Relaxed structures: Pb6S5Se

In Pb6S5Se, a fraction x of the Se atoms was replaced by Te. Every composition used one cell of 24 atoms with 2 of these sites, and the atoms and the lattice relaxed.

Pb6S5Te (P2/m), relaxed in PBE (VASP):
{"group": "P2/m", "cell": {"a": 7.47, "b": 4.315, "c": 10.579, "beta": 90.07}, "sites": [["Pb", "1f", 0, 0.5, 0.5], ["Pb", "1g", 0.5, 0, 0.5], ["Pb", "2m", 0.1782, 0, 0.1829], ["Pb", "2n", 0.3466, 0.5, 0.8275], ["S", "1d", 0.5, 0, 0], ["S", "2m", 0.167, 0, 0.6661], ["S", "2n", 0.3332, 0.5, 0.3436], ["Te", "1b", 0, 0.5, 0]]}
